Relaxed structures: PbCdSn2Se4

In PbCdSn2Se4, every Se atom was replaced by S or Te. Each began in the structure of PbCdSn2Se4, and the atoms and the lattice relaxed within its symmetry.

PbCdSn2S4 (Imma), relaxed in PBEsol (GPAW):
{"group": "Imma", "cell": {"a": 8.038, "b": 8.083, "c": 11.396}, "sites": [["Cd", "4b", 0, 0, 0.5], ["Pb", "4c", 0.25, 0.25, 0.25], ["S", "8h", 0, 0.0063, 0.7442], ["S", "8i", 0.2378, 0.25, 0.5031], ["Sn", "4a", 0, 0, 0], ["Sn", "4d", 0.25, 0.25, 0.75]]}

PbCdSn2S4 (Imma), held on the lattice of PbCdSn2Se4, relaxed in r2SCAN (VASP):
{"group": "Imma", "cell": {"a": 8.451, "b": 8.474, "c": 11.973}, "sites": [["Cd", "4b", 0, 0, 0.5], ["Pb", "4d", 0.25, 0.25, 0.75], ["S", "8h", 0, 0.005, 0.2557], ["S", "8i", 0.2376, 0.25, 0.4976], ["Sn", "4a", 0, 0, 0], ["Sn", "4c", 0.25, 0.25, 0.25]]}

PbCdSn2S4 (Imma), held on the lattice of PbCdSn2Se4, relaxed in PBEsol (GPAW):
{"group": "Imma", "cell": {"a": 8.332, "b": 8.372, "c": 11.82}, "sites": [["Cd", "4b", 0, 0, 0.5], ["Pb", "4d", 0.25, 0.25, 0.75], ["S", "8h", 0, 0.0053, 0.2552], ["S", "8i", 0.2371, 0.25, 0.4974], ["Sn", "4a", 0, 0, 0], ["Sn", "4c", 0.25, 0.25, 0.25]]}
